Relaxed structures: CdSnP2

The amount of Se in CdSnP2 was varied, by putting it in place of one Cd atom in cells of 32 and 16 atoms. In each cell the atoms and the lattice relaxed.

Se substituting for Cd in CdSnP2 (I-42d), 12.5% Se, relaxed in PBEsol:
32
Lattice="5.873 -5.9424 0.0767 -5.9014 -5.9707 -0.0554 -0.141 -5.9362 -11.4747" pbc="T T T"
Sn 2.666 -14.903 -11.407
Cd 5.583 -11.846 -11.359
P 1.285 -7.469 -10.131
P 1.327 -13.176 -10.014
P -1.708 -10.387 -10.043
P 4.324 -10.187 -9.91
Sn -3.116 -12.03 -8.753
Sn 2.918 -11.777 -8.619
Cd -0.141 -8.936 -8.609
Se 0.428 -14.38 -8.2
P -1.47 -13.325 -7.279
P 1.371 -10.406 -7.182
P -1.614 -7.401 -7.211
P -4.323 -10.676 -7.08
Cd 2.954 -8.976 -5.794
Sn -0.072 -11.861 -5.726
Cd -3.014 -8.939 -5.735
Sn -0.067 -6.049 -5.741
P -4.561 -7.462 -4.352
P -1.526 -10.419 -4.273
P 1.421 -7.516 -4.329
P -1.509 -4.507 -4.344
Sn -0.017 -8.982 -2.858
Cd -3.014 -6.005 -2.92
Cd 2.856 -5.995 -2.87
Sn -0.113 -2.991 -2.869
P -1.564 -7.541 -1.486
P 1.374 -4.471 -1.466
P 1.39 -10.455 -1.381
P 4.285 -7.466 -1.335
Cd -0.185 -5.945 -0.084
Sn 2.897 -3.088 0

Se substituting for Cd in CdSnP2 (I-42d), 12.5% Se, relaxed in r2SCAN:
32
Lattice="5.8961 -6.014 0.084 -5.9332 -6.0511 -0.0537 -0.151 -6.0033 -11.5062" pbc="T T T"
Sn 2.645 -15.076 -11.423
Cd 5.618 -12.024 -11.398
P -1.763 -10.501 -10.064
P 1.319 -7.566 -10.138
P 1.321 -13.298 -10.032
P 4.31 -10.365 -9.964
Sn -3.144 -12.164 -8.764
Sn 2.925 -11.916 -8.621
Cd -0.155 -9.042 -8.622
Se 0.401 -14.481 -8.253
P -1.456 -13.447 -7.309
P 1.375 -10.542 -7.187
P -1.639 -7.48 -7.217
P -4.383 -10.861 -7.094
Cd -3.071 -9.074 -5.773
Cd 2.985 -9.085 -5.805
Sn -0.072 -11.99 -5.72
Sn -0.067 -6.15 -5.744
P -4.609 -7.556 -4.36
P -1.492 -4.574 -4.355
P -1.534 -10.544 -4.279
P 1.406 -7.628 -4.323
Sn -0.027 -9.103 -2.857
Cd -3.027 -6.086 -2.922
Cd 2.86 -6.067 -2.87
Sn -0.118 -3.029 -2.883
P -1.568 -7.657 -1.478
P 1.381 -4.489 -1.468
P 1.388 -10.566 -1.373
P 4.289 -7.591 -1.334
Cd -0.201 -5.987 -0.098
Sn 2.92 -3.123 0.011

Se substituting for Cd in CdSnP2 (I-42d), 25% Se, relaxed in PBEsol:
16
Lattice="-2.7947 3.0053 5.6566 2.9214 -3.1166 5.7752 5.7481 6.1487 0.0041" pbc="T T T"
Sn 2.935 3.122 0.152
Sn 3.07 6.072 2.921
Sn 2.784 0.004 2.952
Cd 5.788 2.995 2.984
P 1.122 1.345 4.209
P 4.308 4.484 4.413
Cd 2.584 2.944 5.498
Cd -2.578 2.85 5.657
Sn 5.917 5.865 5.843
P 4.399 1.812 7.059
P 1.674 -1.746 7.241
P 1.48 4.503 7.201
P 4.498 7.465 7.201
Se 2.757 0.559 8.266
P 1.592 1.616 10.021
P 4.482 4.463 10.064
